Relaxed structures: Au2Ag

One point defect at a time was put into Au2Ag: Ag vacancy; Ag-on-Au antisite (next to 4 Ag and 8 Au); Au interstitial. The perfect cell has 24 atoms. Its lattice was held, and the atoms relaxed.

Au2Ag (I41/amd), relaxed in r2SCAN:
{"group": "I4_1/amd", "origin": 2, "cell": {"a": 4.153, "c": 24.246}, "sites": [["Ag", "8e", 0, 0.25, 0.2915], ["Au", "8e", 0, 0.25, 0.1247], ["Au", "8e", 0, 0.25, 0.7915]]}

Au2Ag (I41/amd), relaxed in PBEsol:
{"group": "I4_1/amd", "origin": 2, "cell": {"a": 4.099, "c": 24.051}, "sites": [["Ag", "8e", 0, 0.25, 0.2914], ["Au", "8e", 0, 0.25, 0.1247], ["Au", "8e", 0, 0.25, 0.7915]]}

A neutral Ag vacancy in Au2Ag (I41/amd), 24-atom cell, relaxed in r2SCAN:
23
Lattice="4.1529 4.1529 0 4.1529 -4.1529 0 -2.0765 -2.0765 -12.1232" pbc="T T T"
Ag 2.076 -2.076 -10.105
Au 0 0 -10.131
Au 4.153 0 -10.134
Ag 2.076 2.076 -10.129
Ag 2.075 -4.157 -8.086
Au -0.004 -2.078 -8.09
Au 4.157 -2.075 -8.09
Ag 2.078 0.004 -8.086
Au 0 0 -6.069
Au 2.076 -2.076 -6.016
Au 4.153 0 -6.046
Au 2.076 2.076 -6.013
Au 4.153 -2.077 -3.986
Ag 2.135 0 -3.977
Ag 6.171 0 -3.977
Au 4.153 2.077 -3.986
Au 2.076 -2.076 -2.026
Ag 0 0 -2.017
Au 2.076 2.076 -2.025
Au 4.153 -2.034 -0.073
Au 4.153 2.034 -0.073
Au 2.115 0 -0.035
Au 6.191 0 -0.035

A neutral Ag vacancy in Au2Ag (I41/amd), 24-atom cell, relaxed in PBEsol:
23
Lattice="4.0994 4.0994 0 4.0994 -4.0994 0 -2.0497 -2.0497 -12.0254" pbc="T T T"
Ag 2.05 -2.05 -10.027
Au 0 0 -10.047
Au 4.099 0 -10.05
Ag 2.05 2.05 -10.042
Ag 2.049 -4.102 -8.022
Au -0.003 -2.051 -8.024
Au 4.102 -2.048 -8.024
Ag 2.051 0.003 -8.022
Au 2.05 -2.05 -5.97
Au 0 0 -6.016
Au 4.099 0 -5.997
Au 2.05 2.05 -5.968
Au 4.099 -2.047 -3.958
Au 4.1 2.047 -3.958
Ag 2.1 0 -3.947
Ag 6.099 0 -3.947
Au 2.05 -2.05 -2.009
Ag 0 0 -2.004
Au 2.05 2.05 -2.008
Au 4.099 -2.013 -0.066
Au 4.099 2.013 -0.066
Au 2.081 0 -0.035
Au 6.118 0 -0.035

A neutral Ag-on-Au antisite (next to 4 Ag and 8 Au) in Au2Ag (I41/amd), 24-atom cell, relaxed in r2SCAN:
24
Lattice="4.1529 4.1529 0 4.1529 -4.1529 0 -2.0765 -2.0765 -12.1232" pbc="T T T"
Au 0.002 -2.08 -12.118
Au 4.151 -2.073 -12.118
Ag 2.076 -2.076 -10.095
Au 0 0 -10.109
Au 4.153 0 -10.085
Ag 2.076 2.076 -10.098
Ag 2.075 -4.154 -8.085
Au -0.001 -2.076 -8.083
Au 4.154 -2.077 -8.083
Ag 2.078 0.001 -8.085
Au 2.076 -2.076 -6.056
Au 0 0 -6.068
Ag 4.153 0 -6.068
Au 2.076 2.076 -6.055
Au 4.154 -2.076 -4.04
Ag 2.08 0.001 -4.038
Ag 6.226 -0.001 -4.038
Au 4.152 2.076 -4.04
Au 2.076 -2.076 -2.03
Ag 0 0 -2.017
Ag 4.153 0 -2.034
Au 2.076 2.076 -2.025
Au 4.15 -2.075 -0.006
Au 4.156 2.075 -0.006

A neutral Ag-on-Au antisite (next to 4 Ag and 8 Au) in Au2Ag (I41/amd), 24-atom cell, relaxed in PBEsol:
24
Lattice="4.0994 4.0994 0 4.0994 -4.0994 0 -2.0497 -2.0497 -12.0254" pbc="T T T"
Au 0.001 -2.052 -12.019
Au 4.098 -2.047 -12.019
Ag 2.05 -2.05 -10.011
Au 0 0 -10.025
Au 4.099 0 -10.008
Ag 2.05 2.05 -10.014
Ag 2.047 -4.1 -8.02
Au -0.001 -2.05 -8.016
Au 4.1 -2.049 -8.016
Ag 2.052 0 -8.02
Au 2.05 -2.05 -6.006
Au 0 0 -6.02
Ag 4.099 0 -6.019
Au 2.05 2.05 -6.005
Au 4.1 -2.049 -4.009
Ag 2.053 0.001 -4.005
Ag 6.146 -0.001 -4.005
Au 4.099 2.049 -4.009
Au 2.05 -2.05 -2.014
Ag 0 0 -2.004
Ag 4.099 0 -2.018
Au 2.05 2.05 -2.009
Au 4.097 -2.048 -0.007
Au 4.102 2.048 -0.007

A neutral Au interstitial in Au2Ag (I41/amd), 24-atom cell, relaxed in r2SCAN:
25
Lattice="4.1529 4.1529 0 4.1529 -4.1529 0 -2.0765 -2.0765 -12.1232" pbc="T T T"
Au 2.012 -4.004 -11.945
Au 4.082 -1.881 -11.861
Ag 2.139 1.949 -10.319
Au 0.103 -0.042 -10.174
Au 4.056 0.049 -10.024
Ag 2.024 -2.06 -9.944
Ag 2.104 -4.514 -8.547
Au 4.356 -2.207 -8.23
Au -0.202 -2.164 -8.093
Ag 2.057 -0.071 -7.994
Au 2.101 -2.639 -6.922
Au 4.3 -0.191 -6.198
Au 4.039 -4.257 -6.122
Au 2.111 1.877 -5.845
Au 2.071 -1.081 -5.004
Ag 6.198 0.311 -4.116
Au 4.301 -1.863 -3.838
Au 3.974 2.386 -3.754
Ag 2.05 0.562 -3.197
Au 2.097 -1.91 -1.994
Ag 4.311 0.186 -1.939
Ag 3.994 -3.903 -1.771
Au 6.198 -1.652 -1.612
Au 2.136 0.091 -0.045
Au 4.22 2.111 -0.025

A neutral Au interstitial in Au2Ag (I41/amd), 24-atom cell, relaxed in PBEsol:
25
Lattice="4.0994 4.0994 0 4.0994 -4.0994 0 -2.0497 -2.0497 -12.0254" pbc="T T T"
Au 1.987 -3.956 -11.856
Au 4.033 -1.862 -11.767
Ag 2.108 1.936 -10.223
Au 0.096 -0.041 -10.088
Ag 2.003 -2.037 -9.87
Au 4.008 0.052 -9.948
Ag 2.074 -4.439 -8.461
Au 4.299 -2.176 -8.164
Au -0.198 -2.132 -8.036
Ag 2.032 -0.072 -7.943
Au 2.072 -2.583 -6.855
Au 4.248 -0.191 -6.154
Au 3.98 -4.208 -6.081
Au 2.082 1.834 -5.807
Au 2.046 -1.06 -4.954
Ag 6.118 0.31 -4.084
Au 4.254 -1.843 -3.81
Au 3.917 2.348 -3.731
Ag 2.026 0.545 -3.16
Au 2.071 -1.892 -1.974
Ag 4.254 0.184 -1.915
Ag 3.943 -3.86 -1.762
Au 6.118 -1.634 -1.603
Au 2.103 0.091 -0.041
Au 4.163 2.091 -0.016
